KBa2Fe6As6 (C2/m)

The starting structure is Materials Project mp-1223567.

Method
VASP relaxed the atoms and the lattice in PBE, with PBE PAW potentials (K_sv, Fe_pv, As, Ba_sv_GW), a 520 eV cutoff, Gaussian smearing of 0.1 eV and 5×5×4 k-points along the computed cell's own vectors. The spins are collinear and spin–orbit coupling is left out, so no moment has an orbital part. An atom's moment is the part within a sphere round it, so the atoms' moments needn't add up to the cell's. In a test, such moments on V to Ni lay typically 0.2 to 0.4 μB from measured ordered moments. In a test, a search of spin orders like the one below ended with antiparallel spins for three in four known antiferromagnets, and with parallel ones for seven in eight ferromagnets.

Computing times, on virtual CPUs of a shared Intel Xeon server
Method | k-points | Work | Runs | Total CPU time
PBE (VASP) | 5×5×4 | 1 cell of 15 atoms, relaxed | 11 | 17 h
A total includes any relaxation, mostly from another method's geometry, and further runs for band edges, spin states, other properties or references, whose cells and meshes can differ.

The PBE formation energy is against the pure elements, each relaxed by the same method, and has no fitted corrections. In a test on known compounds, such values lay typically 0.05 eV per atom from measured enthalpies, and over 0.18 in one case of ten. It doesn't show whether the crystal is stable against other compounds.

Results
Property | Method and value
Net spin moment of the 15-atom cell | PBE gives 0.00 μB
Formation energy | PBE gives −0.477 eV/atom
Volume | PBE gives 20.32 Å³ per atom

In PBE the state given has antiparallel spins that cancel, and no gap or one of under 0.1 eV. Its spins started with sizes of 3 μB on Fe. The crystal was first relaxed from a start with parallel spins, and two other patterns of signs were then tried at that geometry. The lower lay 10 meV per atom of Fe below the first state, so it was relaxed in its turn and is the one given. The first had no atom with a moment of 0.1 μB or more, with a net moment of 0.00 μB for this cell. An order that wasn't tried may lie lower. The relaxation kept the symmetry of the atoms and their starting spins. Any distortions of under 0.02 Å were then averaged out.

Structure
The crystal is monoclinic (C2/m). Its 15-atom cell in extended XYZ format, in Å:
15
Lattice="8.382 -2.7914 -0.0001 8.382 2.7914 -0.0001 -2.7955 0 6.5132" pbc="T T T"
K 0 0 0
Fe 4.185 -1.398 3.256
Fe 9.783 -1.398 3.257
Fe 6.984 1.401 3.256
Fe 9.783 1.398 3.257
Fe 6.984 -1.401 3.256
Fe 4.185 1.398 3.256
As 11.168 0 4.55
As 0.011 0 4.544
As 5.583 0 4.533
As 2.801 0 1.963
As 8.385 0 1.98
As 13.957 0 1.969
Ba 5.67 0 0.001
Ba 8.298 0 6.512

Spin moments in μB, in the same order of atoms:
PBE: 0.00 1.66 1.66 1.72 −1.66 −1.72 −1.66 0.00 0.00 0.00 0.00 0.00 0.00 0.00 0.00